Relaxed structures: HfZrO4

In HfZrO4, a fraction x of the Hf atoms was replaced by Ti. Every composition used one cell of 12 atoms with 2 of these sites, and the atoms and the lattice relaxed.

HfTiZr2O8 (P1), relaxed in PBE (GPAW):
12
Lattice="5.1146 0.0844 0.05 0.0853 5.1119 0.071 -0.816 0.0573 5.3129" pbc="T T T"
Zr 3.727 2.824 0.228
O 0.237 1.601 0.704
O 2.071 3.7 1.062
O 2.617 1.135 1.62
O 4.482 3.718 2.182
Hf 1.129 2.406 2.501
Ti 3.519 5.018 3.051
O -0.261 1.053 3.315
O 1.889 3.993 3.761
O 2.123 1.467 4.22
O 4.142 4.326 4.815
Zr 0.628 0.282 5.142
